Computed properties of OsPSb (Pmn21)

OsPSb was modelled from OsPAs (Pmn21; itself made from OsP2 by substitution) by replacing As by Sb.

How was it computed?
We optimised the atoms and lattice with plane-wave PBE in our DFT code, keeping the symmetry. We then ran the hybrid HSE06@PBE (GPAW) and BLYP (VASP) on the result. For comparison we relaxed it with the machine-learned potential PET-MAD-S 1.6.

Computing times, on virtual CPUs of a shared Intel Xeon (Granite Rapids) server
Method | k-points | One run
PBE (our DFT code) | 13×7×6 | 2.6 min on 1 CPU
BLYP (VASP) | 13×7×6 | not given
HSE06@PBE (GPAW) | 7×4×4 | not given
PET-MAD-S 1.6 | n/a | under 1 s on 1 CPU
One run is the wall time to compute the 6-atom cell from scratch, at fixed geometry with those k-points, plus any analysis of its bands, orbitals and charges, which differs between methods.

Spin-orbit coupling is left out of the properties listed below, though the crystal holds Os. The formation energy's elemental references include orthorhombic P. In PBE, the conduction edge lies off the points of symmetry and was only roughly located, which at times puts the electron mass 10% or more off. In PBE, the valence edge lies off the points of symmetry and was only roughly located, which at times puts the hole mass 10% or more off.

Where are the atoms?
The crystal is orthorhombic, Pmn21 (No. 31), with a = 3.101 Å, b = 5.597 Å, c = 6.339 Å. Its sites are P 2a (0, 0.438, 0.360); Sb 2a (0, 0.088, 0.630); Os 2a (0, 0.289, 0.010).

What does the calculation predict?
Property | Method and value
Band gap (eV) | PBE gives 0.35, HSE06@PBE gives 0.80, BLYP gives 0.37
Formation energy (eV/atom) | PBE gives −0.219, PET-MAD-S 1.6 gives −0.276
Volume per atom (Å³) | PBE gives 18.34, PET-MAD-S 1.6 gives 18.25
Bulk modulus (GPa) | PBE gives 159, PET-MAD-S 1.6 gives 148
Harmonic-mean electron mass (m_e) | PBE gives 0.647, BLYP gives 0.651
Harmonic-mean hole mass (m_e) | PBE gives 0.92, BLYP gives 0.84
Shear modulus (GPa) | PBE gives 109, PET-MAD-S 1.6 gives 117
Debye temperature from elasticity (K) | PBE gives 406, PET-MAD-S 1.6 gives 419

In PBE the gap is indirect; the valence edge is mainly Os d and Sb p. In VASP, PBE gives a harmonic-mean hole mass of 0.80 m_e.

What is known of its stability?
At 0 K, PET-MAD-S 1.6 finds no imaginary vibration in a supercell of 12 atoms.